Relaxed structures: Hf2TiNbSi8

One point defect at a time was put into Hf2TiNbSi8: Hf-on-Si antisite (site 1 of 8); Si vacancy (site 4 of 8). The perfect cell has 24 atoms. Its lattice was held, and the atoms relaxed.

Hf2TiNbSi8 (Pm), relaxed in r2SCAN:
{"group": "Pm", "cell": {"a": 7.187, "b": 3.614, "c": 7.325, "beta": 104.21}, "sites": [["Hf", "1b", 0.0524, 0.5, 0.2122], ["Hf", "1b", 0.5541, 0.5, 0.2135], ["Nb", "1a", 0.4471, 0, 0.7898], ["Si", "1a", 0.1241, 0, 0.5076], ["Si", "1a", 0.2747, 0, 0.1006], ["Si", "1a", 0.6294, 0, 0.5081], ["Si", "1a", 0.7752, 0, 0.0989], ["Si", "1b", 0.2155, 0.5, 0.8799], ["Si", "1b", 0.3766, 0.5, 0.5064], ["Si", "1b", 0.7243, 0.5, 0.8783], ["Si", "1b", 0.8782, 0.5, 0.5123], ["Ti", "1a", 0.9485, 0, 0.7924]]}

Hf2TiNbSi8 (Pm), relaxed in PBEsol:
{"group": "Pm", "cell": {"a": 7.173, "b": 3.607, "c": 7.224, "beta": 104.38}, "sites": [["Hf", "1a", 0.0518, 0, 0.2102], ["Hf", "1a", 0.5536, 0, 0.2114], ["Nb", "1b", 0.4477, 0.5, 0.7918], ["Si", "1a", 0.2143, 0, 0.8767], ["Si", "1a", 0.3765, 0, 0.5058], ["Si", "1a", 0.7238, 0, 0.8749], ["Si", "1a", 0.8782, 0, 0.5124], ["Si", "1b", 0.1241, 0.5, 0.5073], ["Si", "1b", 0.2757, 0.5, 0.105], ["Si", "1b", 0.6293, 0.5, 0.5078], ["Si", "1b", 0.7763, 0.5, 0.103], ["Ti", "1b", 0.9488, 0.5, 0.7937]]}

A neutral Hf-on-Si antisite (site 1 of 8) in Hf2TiNbSi8 (Pm), 24-atom cell, relaxed in r2SCAN:
24
Lattice="0 -7.2271 0 7.325 0 0.0549 -1.8168 3.6135 6.954" pbc="T T T"
Ti 1.543 -5.42 0.409
Ti 1.447 -1.807 0.393
Si 3.415 -3.551 0.904
Si 3.415 -0.063 0.904
Hf 5.447 -5.42 1.426
Si 6.295 -1.807 1.633
Si 0.203 -3.733 1.868
Si 0.203 0.119 1.868
Si 2.9 -1.807 2.618
Si 2.974 -5.42 2.651
Hf 4.991 -3.406 3.291
Hf 4.991 -0.207 3.291
Nb 0.572 1.807 3.821
Nb 0.54 -1.807 3.871
Si 2.489 -3.609 4.356
Si 2.489 -0.005 4.356
Si 5.409 1.807 4.951
Si 5.347 -1.807 5.313
Si -0.463 -3.626 5.482
Si -0.463 0.012 5.482
Si 2.083 -1.807 6.091
Si 1.994 1.807 6.084
Hf 4.139 -3.81 6.522
Hf 4.139 0.197 6.522

A neutral Hf-on-Si antisite (site 1 of 8) in Hf2TiNbSi8 (Pm), 24-atom cell, relaxed in PBEsol:
24
Lattice="0 -7.2132 0 7.2243 0 0.0328 -1.8128 3.6066 6.9399" pbc="T T T"
Ti 1.509 -5.41 0.402
Ti 1.416 -1.803 0.39
Si 3.363 -3.541 0.891
Si 3.363 -0.066 0.891
Hf 5.376 -5.41 1.407
Si 6.171 -1.803 1.601
Si 0.227 -3.715 1.867
Si 0.227 0.109 1.867
Si 2.927 -5.41 2.639
Si 2.85 -1.803 2.604
Hf 4.923 -3.403 3.266
Hf 4.923 -0.204 3.266
Nb 0.538 1.803 3.801
Nb 0.509 -1.803 3.852
Si 2.442 -3.603 4.335
Si 2.442 -0.004 4.335
Si 5.287 1.803 4.911
Si 5.228 -1.803 5.276
Si -0.455 -3.619 5.477
Si -0.455 0.013 5.477
Si 2.04 -1.803 6.064
Si 1.946 1.803 6.058
Hf 4.071 -3.799 6.498
Hf 4.071 0.192 6.498

A neutral Si vacancy (site 4 of 8) in Hf2TiNbSi8 (Pm), 24-atom cell, relaxed in r2SCAN:
23
Lattice="0 -7.2271 0 7.325 0 0.0549 -1.8168 3.6135 6.954" pbc="T T T"
Ti 1.402 -5.354 0.369
Ti 1.402 -1.873 0.369
Si 3.345 -3.614 0.877
Si 6.148 -5.471 1.6
Si 6.148 -1.756 1.6
Si 0.304 -3.614 1.926
Si 0.492 0 1.901
Si 2.931 -5.494 2.548
Si 2.931 -1.733 2.548
Hf 4.972 -3.614 3.146
Hf 4.97 0 3.217
Nb 0.521 -1.815 3.848
Nb 0.521 1.815 3.848
Si 2.493 -3.614 4.303
Si 2.467 0 4.415
Si 5.297 -1.831 5.103
Si 5.297 1.831 5.103
Si -0.569 0 5.423
Si -0.471 -3.614 5.542
Si 1.993 -1.873 6.162
Si 1.993 1.873 6.162
Hf 4.099 -3.614 6.594
Hf 4.063 0 6.63

A neutral Si vacancy (site 4 of 8) in Hf2TiNbSi8 (Pm), 24-atom cell, relaxed in PBEsol:
23
Lattice="0 -7.2132 0 7.2243 0 0.0328 -1.8128 3.6066 6.9399" pbc="T T T"
Ti 1.367 -5.35 0.361
Ti 1.367 -1.864 0.361
Si 3.292 -3.607 0.862
Si 6.031 -5.456 1.57
Si 6.031 -1.757 1.57
Si 0.325 -3.607 1.923
Si 0.502 0 1.9
Si 2.891 -5.505 2.515
Si 2.891 -1.708 2.515
Hf 4.909 -3.607 3.123
Hf 4.911 0 3.192
Nb 0.492 -1.812 3.832
Nb 0.492 1.812 3.832
Si 2.452 -3.607 4.276
Si 2.421 0 4.403
Si 5.178 -1.826 5.065
Si 5.178 1.826 5.065
Si -0.556 0 5.421
Si -0.461 -3.607 5.533
Si 1.945 -1.892 6.157
Si 1.945 1.892 6.157
Hf 4.037 -3.607 6.573
Hf 3.999 0 6.606
